Li2FeO2F (P-3m1)

The starting structure is Materials Project mp-754758.

VASP relaxed the atoms and the lattice in PBE+U, with PBE PAW potentials (Li_sv, O, F, Fe_pv), a 520 eV cutoff, Gaussian smearing of 0.05 eV, U = 5.3 eV on Fe d and 9×9×2 k-points along the computed cell's own vectors. r2SCAN was run once at that geometry, with no U, from the same starting spins. The spins are collinear and spin–orbit coupling is left out, so no moment has an orbital part. An atom's moment is the part within a sphere round it, so the atoms' moments needn't add up to the cell's. In a test, such moments on V to Ni lay typically 0.2 to 0.4 μB from measured ordered moments. In a test, a search of spin orders like the one below ended with antiparallel spins for three in four known antiferromagnets, and with parallel ones for seven in eight ferromagnets.

Computing times, on virtual CPUs of a shared Intel Xeon server
Method | k-points | Work | Runs | Total CPU time
PBE+U (VASP) | 9×9×2 | 1 cell of 12 atoms, relaxed | 6 | 2.1 h
r2SCAN (VASP) | 9×9×2 | 1 cell of 12 atoms, fixed geometry | 1 | 15 min
A total includes any relaxation, mostly from another method's geometry, and further runs for band edges, spin states, other properties or references, whose cells and meshes can differ.

The PBE+U formation energy is against the pure elements, each relaxed by the same method but with no U on Fe. It includes the fitted corrections of Wang et al. (2021) that the Materials Project uses: −0.687 eV for each O, −0.462 eV for each F and −2.256 eV for each Fe. In a test on known compounds, such values lay typically 0.05 eV per atom from measured enthalpies, and over 0.18 in one case of ten. It doesn't show whether the crystal is stable against other compounds.

The crystal is trigonal (P-3m1). Its 12-atom cell in JSON:
{"lattice_angstrom": [[2.9611, 0.0, 0.0], [-1.4806, 2.5644, 0.0], [0.0, 0.0, 14.4384]], "species": ["Li", "Li", "Li", "Li", "O", "O", "O", "O", "F", "F", "Fe", "Fe"], "fractional": [[0.0, 0.0, 0.0], [0.0, 0.0, 0.5], [0.6667, 0.3333, 0.66], [0.3333, 0.6667, 0.34], [0.6667, 0.3333, 0.9085], [0.3333, 0.6667, 0.0915], [0.0, 0.0, 0.248], [0.0, 0.0, 0.752], [0.6667, 0.3333, 0.4198], [0.3333, 0.6667, 0.5802], [0.3333, 0.6667, 0.8303], [0.6667, 0.3333, 0.1697]]}

Spin moments in μB, in the same order of atoms:
PBE+U: 0.00 0.00 0.00 0.00 0.28 0.28 0.28 0.28 0.00 0.00 4.28 4.28
r2SCAN: 0.00 0.00 0.00 0.00 0.36 0.36 0.35 0.35 0.00 0.00 4.12 4.12

Property | Method and value
Net spin moment of the 12-atom cell | PBE+U gives 10.00 μB, r2SCAN gives 9.98 μB
Formation energy | PBE+U gives −2.367 eV/atom
Volume | PBE+U gives 9.14 Å³ per atom

In PBE+U the state given has parallel spins, and a gap at the computed k-points. Its spins started with sizes of 5 μB on Fe. The crystal was first relaxed from a start with parallel spins, and two other patterns of signs were then tried at that geometry. The first state is the one given. The nearest other had antiparallel spins that cancel, and lay within 1 meV per atom of Fe of it, above or below. So small a difference leaves the true order open. The relaxation kept the symmetry of the atoms and their starting spins. Any distortions of under 0.02 Å were then averaged out.